Relaxed structures: MnFe9CoPt

In MnFe9CoPt, one Fe atom in 18 (site 2 of 6) was replaced by Al, Cu or Ag. All runs used one cell of 24 atoms, in which the atoms and the lattice relaxed.

Al substituting for Fe (site 2 of 6) in MnFe9CoPt (P4mm), 1 in 18, spin-polarized, relaxed in r2SCAN:
{"group": "I4mm", "cell": {"a": 5.797, "c": 17.651}, "sites": [["Al", "2a", 0, 0, 0.9162], ["Co", "4b", 0, 0.5, 0.4166], ["Fe", "2a", 0, 0, 0.0777], ["Fe", "2a", 0, 0, 0.2497], ["Fe", "2a", 0, 0, 0.4161], ["Fe", "2a", 0, 0, 0.582], ["Fe", "2a", 0, 0, 0.7538], ["Fe", "8c", 0.2449, 0.2449, 0.496], ["Fe", "8c", 0.245, 0.245, 0.3364], ["Fe", "8c", 0.2499, 0.2499, 0.1679], ["Mn", "4b", 0, 0.5, 0.2522], ["Pt", "4b", 0, 0.5, 0.0829]]}

Al substituting for Fe (site 2 of 6) in MnFe9CoPt (P4mm), 1 in 18, spin-polarized, relaxed in PBEsol:
{"group": "I4mm", "cell": {"a": 5.673, "c": 17.084}, "sites": [["Al", "2a", 0, 0, 0.9125], ["Co", "4b", 0, 0.5, 0.4144], ["Fe", "2a", 0, 0, 0.0829], ["Fe", "2a", 0, 0, 0.2512], ["Fe", "2a", 0, 0, 0.4138], ["Fe", "2a", 0, 0, 0.5843], ["Fe", "2a", 0, 0, 0.7542], ["Fe", "8c", 0.245, 0.245, 0.4948], ["Fe", "8c", 0.2451, 0.2451, 0.331], ["Fe", "8c", 0.2494, 0.2494, 0.6739], ["Mn", "4b", 0, 0.5, 0.2525], ["Pt", "4b", 0, 0.5, 0.0842]]}

Cu substituting for Fe (site 2 of 6) in MnFe9CoPt (P4mm), 1 in 18, spin-polarized, relaxed in r2SCAN:
{"group": "I4mm", "cell": {"a": 5.78, "c": 17.629}, "sites": [["Co", "4b", 0, 0.5, 0.4164], ["Cu", "2a", 0, 0, 0.9158], ["Fe", "2a", 0, 0, 0.0802], ["Fe", "2a", 0, 0, 0.2508], ["Fe", "2a", 0, 0, 0.4163], ["Fe", "2a", 0, 0, 0.5822], ["Fe", "2a", 0, 0, 0.7519], ["Fe", "8c", 0.2485, 0.2485, 0.4949], ["Fe", "8c", 0.2487, 0.2487, 0.3377], ["Fe", "8c", 0.2498, 0.2498, 0.1675], ["Mn", "4b", 0, 0.5, 0.2526], ["Pt", "4b", 0, 0.5, 0.0823]]}

Cu substituting for Fe (site 2 of 6) in MnFe9CoPt (P4mm), 1 in 18, spin-polarized, relaxed in PBEsol:
{"group": "I4mm", "cell": {"a": 5.663, "c": 17.121}, "sites": [["Co", "4b", 0, 0.5, 0.414], ["Cu", "2a", 0, 0, 0.9121], ["Fe", "2a", 0, 0, 0.0839], ["Fe", "2a", 0, 0, 0.2516], ["Fe", "2a", 0, 0, 0.4141], ["Fe", "2a", 0, 0, 0.5848], ["Fe", "2a", 0, 0, 0.7537], ["Fe", "8c", 0.2478, 0.2478, 0.3317], ["Fe", "8c", 0.2484, 0.2484, 0.4941], ["Fe", "8c", 0.2496, 0.2496, 0.674], ["Mn", "4b", 0, 0.5, 0.2524], ["Pt", "4b", 0, 0.5, 0.0838]]}

Ag substituting for Fe (site 2 of 6) in MnFe9CoPt (P4mm), 1 in 18, spin-polarized, relaxed in r2SCAN:
{"group": "I4mm", "cell": {"a": 5.813, "c": 17.869}, "sites": [["Ag", "2a", 0, 0, 0.9157], ["Co", "4b", 0, 0.5, 0.4167], ["Fe", "2a", 0, 0, 0.0811], ["Fe", "2a", 0, 0, 0.2479], ["Fe", "2a", 0, 0, 0.4169], ["Fe", "2a", 0, 0, 0.5839], ["Fe", "2a", 0, 0, 0.7513], ["Fe", "8c", 0.2395, 0.2395, 0.3353], ["Fe", "8c", 0.2416, 0.2416, 0.4975], ["Fe", "8c", 0.2498, 0.2498, 0.1673], ["Mn", "4b", 0, 0.5, 0.2516], ["Pt", "4b", 0, 0.5, 0.0833]]}

Ag substituting for Fe (site 2 of 6) in MnFe9CoPt (P4mm), 1 in 18, spin-polarized, relaxed in PBEsol:
{"group": "I4mm", "cell": {"a": 5.71, "c": 17.194}, "sites": [["Ag", "2a", 0, 0, 0.9135], ["Co", "4b", 0, 0.5, 0.4142], ["Fe", "2a", 0, 0, 0.0844], ["Fe", "2a", 0, 0, 0.2496], ["Fe", "2a", 0, 0, 0.4136], ["Fe", "2a", 0, 0, 0.5869], ["Fe", "2a", 0, 0, 0.7527], ["Fe", "8c", 0.2411, 0.2411, 0.4966], ["Fe", "8c", 0.2423, 0.2423, 0.3293], ["Fe", "8c", 0.2493, 0.2493, 0.6736], ["Mn", "4b", 0, 0.5, 0.2515], ["Pt", "4b", 0, 0.5, 0.0848]]}
